Relaxed structures: SnPtS4

Sheets with different numbers of (100) layers were taken from layered SnPtS4, stacked as in the bulk. Indices refer to the conventional cell of the ordered crystal (C2/m). On the hexagonal axes of the simpler crystal in which Sn and Pt aren't told apart, (100) is of the type {0001}. Each sheet stands free in vacuum, and its atoms and in-plane lattice relaxed.

SnPtS4 (C2/m), relaxed in PBE+D3(BJ) (GPAW):
{"group": "C2/m", "cell": {"a": 22.112, "b": 3.625, "c": 6.258, "beta": 106.15}, "sites": [["Pt", "4i", 0.1243, 0, 0.1234], ["S", "4i", 0.0576, 0, 0.3705], ["S", "4i", 0.0636, 0.5, 0.9191], ["S", "4i", 0.1854, 0.5, 0.3332], ["S", "4i", 0.1889, 0, 0.8746], ["Sn", "4i", 0.1235, 0.5, 0.623]]}
